PbSrSTe (R3m)

PbSrSTe was built from BaSrSTe (R3m) by replacing Ba by Pb.

Our DFT code relaxed the cell in HSE06, with our DFT code's soft PAW datasets, plane waves to 540 eV, Gaussian smearing of 0.02 eV, and energies, forces and stresses corrected to twice the k-points along each axis by r2SCAN's change. That geometry also served for the hybrid DD-r2SCANH+SOC (our DFT code). A copy was also relaxed with r2SCAN (our DFT code).

Computing times, on virtual CPUs of a shared AMD EPYC server
Method | k-points | One run
HSE06 (our DFT code) | 4×4×4 | 89 s on 1 CPU
r2SCAN (our DFT code) | 8×8×8 | 82 s on 1 CPU
MS1 (VASP) | 8×8×8 | not given
r2SCAN+rVV10 (our DFT code) | 8×8×8 | 51 s on 1 CPU
DD-r2SCANH+SOC (our DFT code) | 5×5×5 | 4.7 min on 8 CPUs
RPA@r2SCAN (VASP) | n/a | not given
One run is the wall time to compute the 4-atom cell from scratch, at fixed geometry with those k-points, plus any analysis of its bands, orbitals and charges, which differs between methods. One run of DD-r2SCANH+SOC (our DFT code) leaves out the run for its permittivity. Semilocal runs correct the energies, forces and stresses of HSE06 (our DFT code) for a coarse k-mesh, and a single run's time leaves them out. The RPA's time for a cell covers about twenty starts of its program, on the primitive cell and several k-meshes, which count as one run.

The formation energy's elemental references include the S8 molecule. DD-r2SCANH is a dielectric-dependent global hybrid on r2SCAN, whose share of exact exchange is 1/ε∞. By the cell's electronic permittivity in r2SCAN, 1/ε∞ is 12.8%. The HSE06 k-mesh is coarse, which can put its gap about 0.05 eV off.

Property | HSE06 | r2SCAN | DD-r2SCANH+SOC
Band gap (eV) | 2.30 | 2.07 | 1.94
Formation energy (eV/atom) | −1.295 | −1.396 | n/a
Volume per atom (Å³) | 31.55 | 31.70 | n/a
Bulk modulus (GPa) | 43 | 44 | n/a
Harmonic-mean electron mass (m_e) | 0.227 | 0.242 | n/a
Harmonic-mean hole mass (m_e) | 0.57 | 0.56 | n/a

In HSE06 the gap is direct. MS1 in the program VASP disagrees on the harmonic-mean hole mass, giving 0.85 m_e. Local-orbital LDA in the program SIESTA disagrees on the harmonic-mean hole mass, giving 0.37 m_e.

At 0 K, PBEsol in our DFT code finds no imaginary vibration at the zone centre. The RPA's numerical error is about 5 meV per atom in a crystal with a clear gap and 15 in one without, or at times three times that, so it doesn't resolve smaller differences. In RPA@r2SCAN (VASP), at the HSE06 geometry, this crystal's formation energy from the elements is −1.389 eV/atom.

data_PbSrSTe
_symmetry_space_group_name_H-M 'R3m'
_symmetry_Int_Tables_number 160
_cell_length_a 4.456
_cell_length_b 4.456
_cell_length_c 22.017
_cell_angle_alpha 90
_cell_angle_beta 90
_cell_angle_gamma 120
loop_
_atom_site_label
_atom_site_fract_x
_atom_site_fract_y
_atom_site_fract_z
S1 0 0 0.745
Sr1 0 0 0.4805
Te1 0 0 0.2453
Pb1 0 0 0.9974